Computed properties of Ru4AgPt3Al8 (I4/mmm)

Ru4AgPt3Al8 was modelled from RuPtAl2 (P4/mmm) by replacing 25% of the Pt by Ni in an ordered pattern, then replacing Ni by Ag.

How was it computed?
r2SCAN: meta-GGA DFT (VASP), gave the structure
HSE06: hybrid DFT (VASP), at the r2SCAN geometry
PBEsol: plane-wave DFT (VASP), relaxed for itself
PET-OMat-S: machine-learned potential, relaxed for itself

Computing times, on virtual CPUs of a shared Intel Xeon server
Method | k-points | One run
r2SCAN (VASP) | 6×6×6 | not given
r2SCAN (GPAW) | 6×6×6 | 5.3 min on 8 CPUs
PBEsol (VASP) | 6×6×6 | not given
r2SCAN-L (VASP) | 6×6×6 | not given
HSE06 (VASP) | 6×6×6 | not given
PET-OMat-S | n/a | under 1 s on 1 CPU
One run is the wall time to compute the 16-atom cell from scratch, at fixed geometry with those k-points, plus any analysis of its bands, orbitals and charges, which differs between methods. HSE06 (VASP) takes its exact exchange from every second k-point along each axis.

HSE06 tends to make a metal's bands too wide and its moments too large, so a GGA is often nearer to measurement. The density of states is a broadened average over interpolated bands, and can be 20% or more from the value at the Fermi level itself.

Where are the atoms?
data_Ru4AgPt3Al8
_symmetry_space_group_name_H-M 'I4/mmm'
_symmetry_Int_Tables_number 139
_cell_length_a 8.401
_cell_length_b 8.401
_cell_length_c 6.243
_cell_angle_alpha 90
_cell_angle_beta 90
_cell_angle_gamma 90
loop_
_atom_site_label
_atom_site_fract_x
_atom_site_fract_y
_atom_site_fract_z
Al1 0 0.2526 0.2548
Ru1 0.2486 0.2486 0
Ag1 0 0 0
Pt1 0 0.5 0
Pt2 0 0 0.5

What does the calculation predict?
Property | Method and value
Formation energy (eV/atom) | r2SCAN gives −0.862, PBEsol gives −0.790, PET-OMat-S gives −0.779
Volume per atom (Å³) | r2SCAN gives 13.77, PBEsol gives 13.68, PET-OMat-S gives 14.09
Bulk modulus (GPa) | PET-OMat-S gives 180
Density of states within 0.4 eV of E_F (states/eV per atom) | r2SCAN gives 0.28, HSE06 gives 0.18, PBEsol gives 0.31

It has no band gap in r2SCAN. It has none in HSE06 either.

What is known of its stability?
At 0 K, PET-OMat-S finds no imaginary vibration at the zone centre.